ZnCd3Sn2O8 (Pm)

This crystal was built from Cd2SnO4 (Pbam) by replacing 25% of the Cd by Zn in an ordered pattern.

How was it computed?
Structure relaxed by PBEsol in a DFT program. Relaxed separately: the machine-learned potential MACE-MPA-0.

Computing times, on virtual CPUs of a shared Intel Xeon (Granite Rapids) server
Method | k-points | One run
PBEsol | 5×3×9 | 3.8 min on 1 CPU
MACE-MPA-0 | n/a | under 1 s on 1 CPU
One run is the wall time to compute the 14-atom cell from scratch, at fixed geometry with those k-points, plus any analysis of its bands, orbitals and charges, which differs between methods.

A machine-learned potential finds that this structure, once disturbed, distorts and gains at least 18 meV per atom.

Where are the atoms?
data_ZnCd3Sn2O8
_symmetry_space_group_name_H-M 'Pm'
_symmetry_Int_Tables_number 6
_cell_length_a 5.449
_cell_length_b 3.164
_cell_length_c 9.904
_cell_angle_alpha 90
_cell_angle_beta 90.15
_cell_angle_gamma 90
loop_
_atom_site_label
_atom_site_fract_x
_atom_site_fract_y
_atom_site_fract_z
O1 0.8617 0 0.8103
O2 0.1256 0 0.2032
O3 0.3594 0 0.6857
O4 0.6716 0 0.3078
O5 0.7409 0.5 0.534
O6 0.2588 0.5 0.4438
O7 0.7545 0.5 0.0416
O8 0.2375 0.5 0.9669
Zn1 0.9456 0.5 0.3232
Cd1 0.0537 0.5 0.6748
Cd2 0.5538 0.5 0.8244
Cd3 0.4403 0.5 0.1844
Sn1 0.9952 0 0.0065
Sn2 0.5015 0 0.4931

Zn has 6 O at 2.08 to 2.37 Å; Cd has 6 O at 2.20 to 2.55 Å; Sn has 6 O at 2.06 to 2.12 Å.

What is known of its stability?
At 0 K, PBEsol finds it unstable against strain.

What does the calculation predict?
Band gap (eV): PBEsol gives 0.54
Formation energy (eV/atom): PBEsol gives −1.403, MACE-MPA-0 gives −1.493
Volume per atom (Å³): PBEsol gives 12.20, MACE-MPA-0 gives 12.75
Harmonic-mean electron mass (m_e): PBEsol gives 0.145
Harmonic-mean hole mass (m_e): PBEsol gives 2.61

In PBEsol the gap is indirect; the valence edge is mainly O p; the conduction edge is mainly Cd s and O s.